Relaxed structures: AgBSe2

In AgBSe2, every B atom was replaced by Al or Ga. Each began in the structure of AgBSe2, and the atoms and the lattice relaxed within its symmetry.

AgBSe2 (C2/c), unstable to distortion according to a learned potential, relaxed in r2SCAN (VASP):
{"group": "C2/c", "cell": {"a": 7.903, "b": 8.222, "c": 5.553, "beta": 122.2}, "sites": [["Ag", "4e", 0, 0.0559, 0.25], ["B", "4e", 0, 0.491, 0.75], ["Se", "8f", 0.1678, 0.3724, 0.1416]]}

AgBSe2 (C2/c), unstable to distortion according to a learned potential, relaxed in PBEsol (VASP):
{"group": "C2/c", "cell": {"a": 7.711, "b": 7.993, "c": 5.518, "beta": 121.52}, "sites": [["Ag", "4e", 0, 0.0596, 0.25], ["B", "4e", 0, 0.488, 0.75], ["Se", "8f", 0.1713, 0.3695, 0.1427]]}

AgBSe2 (C2/c), unstable to distortion according to a learned potential, relaxed in HSE06 (VASP):
{"group": "C2/c", "cell": {"a": 7.84, "b": 8.299, "c": 5.553, "beta": 121.8}, "sites": [["Ag", "4e", 0, 0.0625, 0.25], ["B", "4e", 0, 0.4912, 0.75], ["Se", "8f", 0.1674, 0.3751, 0.1385]]}

AgAlSe2 (Ibam), relaxed in r2SCAN (VASP):
{"group": "Ibam", "cell": {"a": 6.234, "b": 10.611, "c": 5.968}, "sites": [["Ag", "4a", 0, 0, 0.25], ["Al", "4b", 0, 0.5, 0.25], ["Se", "8j", 0.2004, 0.3657, 0]]}

AgAlSe2 (Ibam), relaxed in PBEsol (VASP):
{"group": "Ibam", "cell": {"a": 5.89, "b": 10.777, "c": 5.925}, "sites": [["Ag", "4b", 0, 0.5, 0.25], ["Al", "4a", 0, 0, 0.25], ["Se", "8j", 0.2051, 0.1388, 0.5]]}

AgAlSe2 (Ibam), relaxed in HSE06 (VASP) (doubtful: it relaxed to a cell whose proportions differ from the given one's by over 8%):
{"group": "Ibam", "cell": {"a": 6.181, "b": 11.709, "c": 5.99}, "sites": [["Ag", "4a", 0, 0, 0.25], ["Al", "4b", 0, 0.5, 0.25], ["Se", "8j", 0.1995, 0.3778, 0]]}

AgGaSe2 (Ibam), relaxed in r2SCAN (VASP):
{"group": "Ibam", "cell": {"a": 6.438, "b": 9.875, "c": 6.054}, "sites": [["Ag", "4a", 0, 0, 0.25], ["Ga", "4b", 0, 0.5, 0.25], ["Se", "8j", 0.2036, 0.3591, 0.5]]}

AgGaSe2 (Ibam), relaxed in PBEsol (VASP):
{"group": "Ibam", "cell": {"a": 6.098, "b": 10.031, "c": 5.968}, "sites": [["Ag", "4a", 0, 0, 0.25], ["Ga", "4b", 0, 0.5, 0.25], ["Se", "8j", 0.2093, 0.354, 0]]}

AgGaSe2 (Ibam), relaxed in HSE06 (VASP) (doubtful: it relaxed to a cell whose proportions differ from the given one's by over 8%):
{"group": "Ibam", "cell": {"a": 6.3, "b": 11.011, "c": 6.07}, "sites": [["Ag", "4a", 0, 0, 0.25], ["Ga", "4b", 0, 0.5, 0.25], ["Se", "8j", 0.2026, 0.3712, 0.5]]}
